Relaxed structures: BaPbHf2O6

One point defect at a time was put into BaPbHf2O6: O vacancy (4-fold site); Hf vacancy; Pb vacancy. The perfect cell has 40 atoms. Its lattice was held, and the atoms relaxed.

A neutral Hf vacancy in BaPbHf2O6 (Amm2), 40-atom cell, relaxed in r2SCAN:
39
Lattice="0 5.8721 -5.9276 0 -5.8721 -5.9276 -8.3089 -5.8721 0" pbc="T T T"
Pb -0.067 0 -11.802
O -4.166 -2.896 -11.635
O -6.889 -4.328 -10.558
O -1.466 -1.563 -10.197
Ba -4.145 -3.056 -8.93
Hf -2.26 0 -8.795
Pb -7.893 -7.828 -8.744
Pb -7.893 -3.916 -8.744
O -0.208 0 -8.241
O -6.097 -7.532 -7.606
O -6.097 -4.212 -7.606
O -2.499 -1.469 -7.418
O -5.939 -1.402 -7.379
O -2.499 1.469 -7.418
O -2.249 -4.461 -7.267
O -0.044 -2.743 -6.732
O -0.044 2.743 -6.732
Ba -4.421 -5.872 -6.274
Hf -6.236 -8.79 -6.014
Hf -6.236 -2.955 -6.014
Hf -2.06 -2.87 -5.989
Hf -2.06 2.87 -5.989
O -4.166 -2.976 -5.707
Ba -4.225 0 -5.708
Pb -0.027 0 -5.397
O -6.889 -1.544 -4.63
O -6.376 -7.363 -4.531
O -6.376 -4.381 -4.531
O -1.889 -1.46 -4.498
O -1.889 1.46 -4.498
O -1.466 -4.309 -4.27
O -4.139 -5.872 -3.493
O -3.95 0 -3.165
Ba -4.145 -2.816 -3.002
O -8.223 -5.872 -2.933
Hf -6.209 -5.872 -2.935
Hf -2.011 0 -2.862
O -5.939 -4.47 -1.452
O -2.249 -1.411 -1.34

A neutral Hf vacancy in BaPbHf2O6 (Amm2), 40-atom cell, relaxed in PBEsol:
39
Lattice="0 5.8463 -5.9051 0 -5.8463 -5.9051 -8.2749 -5.8463 0" pbc="T T T"
O -4.147 -2.875 -11.574
O -6.854 -4.332 -10.539
O -1.456 -1.559 -10.154
Ba -4.126 -3.043 -8.893
Hf -2.256 0 -8.765
Pb -7.861 -7.793 -8.723
Pb -7.861 -3.9 -8.723
O -0.217 0 -8.158
O -6.057 -7.496 -7.584
O -6.057 -4.196 -7.584
O -2.506 -1.465 -7.389
O -2.506 1.465 -7.389
O -5.885 -1.395 -7.35
O -2.261 -4.445 -7.236
O -0.043 -2.737 -6.7
O -0.043 2.737 -6.7
Ba -4.406 -5.846 -6.263
Hf -6.207 -8.753 -5.992
Hf -6.207 -2.94 -5.992
Hf -2.052 -2.86 -5.961
Hf -2.052 2.86 -5.961
Pb -0.065 -5.846 -5.891
O -4.147 -2.971 -5.669
Ba -4.2 0 -5.688
Pb -0.021 0 -5.388
O -6.854 -1.515 -4.634
O -6.357 -7.335 -4.505
O -6.357 -4.358 -4.505
O -1.888 -1.454 -4.473
O -1.888 1.454 -4.473
O -1.456 -4.287 -4.249
O -4.122 -5.846 -3.513
O -3.951 0 -3.164
Ba -4.126 -2.804 -2.987
O -8.189 -5.846 -2.885
Hf -6.177 -5.846 -2.925
Hf -2.009 0 -2.857
O -5.885 -4.452 -1.445
O -2.261 -1.401 -1.331

A neutral Hf vacancy in BaPbHf2O6 (Amm2), 40-atom cell, relaxed in r2SCAN+rVV10:
39
Lattice="0 5.8554 -5.9047 0 -5.8554 -5.9047 -8.2841 -5.8554 0" pbc="T T T"
O -4.153 -2.878 -11.586
O -6.855 -4.328 -10.522
O -1.458 -1.57 -10.151
Ba -4.134 -3.047 -8.893
Hf -2.251 0 -8.761
Pb -7.874 -7.812 -8.722
Pb -7.874 -3.899 -8.722
O -0.204 0 -8.2
O -6.084 -7.504 -7.581
O -6.084 -4.207 -7.581
O -2.493 -1.463 -7.383
O -2.493 1.463 -7.383
O -5.917 -1.398 -7.349
O -2.244 -4.451 -7.236
O -0.044 -2.744 -6.706
O -0.044 2.744 -6.706
Ba -4.407 -5.855 -6.254
Hf -6.22 -8.764 -5.992
Hf -6.22 -2.947 -5.992
Hf -2.051 -2.869 -5.96
Hf -2.051 2.869 -5.96
Pb -0.043 -5.855 -5.897
O -4.153 -2.977 -5.681
Ba -4.219 0 -5.682
Pb -0.032 0 -5.4
O -6.855 -1.527 -4.618
O -6.373 -7.347 -4.502
O -6.373 -4.364 -4.502
O -1.878 -1.454 -4.475
O -1.878 1.454 -4.475
O -1.458 -4.286 -4.247
O -4.125 -5.855 -3.493
O -3.95 0 -3.148
Ba -4.134 -2.809 -2.988
O -8.2 -5.855 -2.887
Hf -6.191 -5.855 -2.929
Hf -2.005 0 -2.857
O -5.917 -4.458 -1.444
O -2.244 -1.404 -1.331
